Relaxed structures: TiCo

In TiCo, one Ti atom in 16 was replaced by Rh or Lu. All runs used one cell of 32 atoms, in which the atoms and the lattice relaxed.

Rh substituting for Ti in TiCo (Pm-3m), 1 in 16, spin-polarized, relaxed in r2SCAN:
{"group": "Fm-3m", "cell": {"a": 11.931}, "sites": [["Co", "32f", 0.1246, 0.1246, 0.3754], ["Co", "32f", 0.127, 0.127, 0.127], ["Rh", "4a", 0, 0, 0], ["Ti", "4b", 0, 0, 0.5], ["Ti", "8c", 0.25, 0.25, 0.25], ["Ti", "24d", 0, 0.25, 0.25], ["Ti", "24e", 0, 0, 0.2444]]}

Rh substituting for Ti in TiCo (Pm-3m), 1 in 16, spin-polarized, relaxed in PBEsol:
{"group": "Fm-3m", "cell": {"a": 11.711}, "sites": [["Co", "32f", 0.1228, 0.1228, 0.3772], ["Co", "32f", 0.1332, 0.1332, 0.1332], ["Rh", "4a", 0, 0, 0], ["Ti", "4b", 0, 0, 0.5], ["Ti", "8c", 0.25, 0.25, 0.25], ["Ti", "24d", 0, 0.25, 0.25], ["Ti", "24e", 0, 0, 0.2342]]}

Lu substituting for Ti in TiCo (Pm-3m), 1 in 16, spin-polarized, relaxed in r2SCAN:
{"group": "Fm-3m", "cell": {"a": 12.03}, "sites": [["Co", "32f", 0.1245, 0.1245, 0.3755], ["Co", "32f", 0.1296, 0.1296, 0.1296], ["Lu", "4a", 0, 0, 0], ["Ti", "4b", 0, 0, 0.5], ["Ti", "8c", 0.25, 0.25, 0.25], ["Ti", "24d", 0, 0.25, 0.25], ["Ti", "24e", 0, 0, 0.2525]]}

Lu substituting for Ti in TiCo (Pm-3m), 1 in 16, spin-polarized, relaxed in PBEsol:
{"group": "Fm-3m", "cell": {"a": 11.83}, "sites": [["Co", "32f", 0.1238, 0.1238, 0.3762], ["Co", "32f", 0.1307, 0.1307, 0.1307], ["Lu", "4a", 0, 0, 0], ["Ti", "4b", 0, 0, 0.5], ["Ti", "8c", 0.25, 0.25, 0.25], ["Ti", "24d", 0, 0.25, 0.25], ["Ti", "24e", 0, 0, 0.2527]]}
